Ge5SSe2Te2 (P1)

This crystal was derived from Ge5SSe2Te2 (Cm; itself made from GeTe by substitution) by rearranging the S and Te atoms into a pattern of space group P1.

Structure relaxed by PBEsol in the program GPAW. Also run on that structure: the hybrid HSE06 (VASP). Relaxed separately: the machine-learned potential SevenNet-l3i5.

Computing times, on virtual CPUs of a shared Intel Xeon server
Method | k-points | One run
PBEsol (GPAW) | 4×4×2 | 2 min on 4 CPUs
r2SCAN (VASP) | 4×4×2 | not given
HSE06 (VASP) | 2×2×1 | not given
SevenNet-l3i5 | n/a | under 1 s on 1 CPU
One run is the wall time to compute the 20-atom cell from scratch, at fixed geometry with those k-points, plus any analysis of its bands, orbitals and charges, which differs between methods.

Spin-orbit coupling is left out of the properties listed below, though the crystal holds Te. The formation energy's elemental references include the S8 molecule.

Band gap (eV): PBEsol gives 0.15, HSE06 gives 0.44
Formation energy (eV/atom): PBEsol gives −0.175, SevenNet-l3i5 gives −0.165
Volume per atom (Å³): PBEsol gives 23.37, SevenNet-l3i5 gives 25.64
Bulk modulus (GPa): SevenNet-l3i5 gives 28

The PBEsol gap is so narrow that the bands may be crossed or inverted.

At 0 K, SevenNet-l3i5 finds no imaginary vibration in a supercell of 80 atoms.

The crystal is triclinic, P1 (No. 1), with a = 5.739 Å, b = 5.746 Å, c = 14.420 Å, α = 100.4°, β = 90.8°, γ = 91.6°. Its sites are S (0.959, 0.945, 0.8104), (0.465, 0.240, 0.4113); Te (0.473, 0.428, 0.8038), (0.982, 0.725, 0.4122), (0.478, 0.628, 0.2103), (0.979, 0.127, 0.2061); Ge (0.004, 0.992, 0.9937), (0.508, 0.493, 0.0020), (0.530, 0.916, 0.7982), (0.980, 0.369, 0.7990), (0.010, 0.790, 0.6092), (0.511, 0.285, 0.5937), (0.489, 0.668, 0.4105), (0.037, 0.215, 0.4086), (0.990, 0.606, 0.1922), (0.491, 0.108, 0.1928); Se (0.485, 0.829, 0.6103), (0.974, 0.322, 0.6092), (0.972, 0.535, 0.0037), (0.472, 0.031, 0.0068).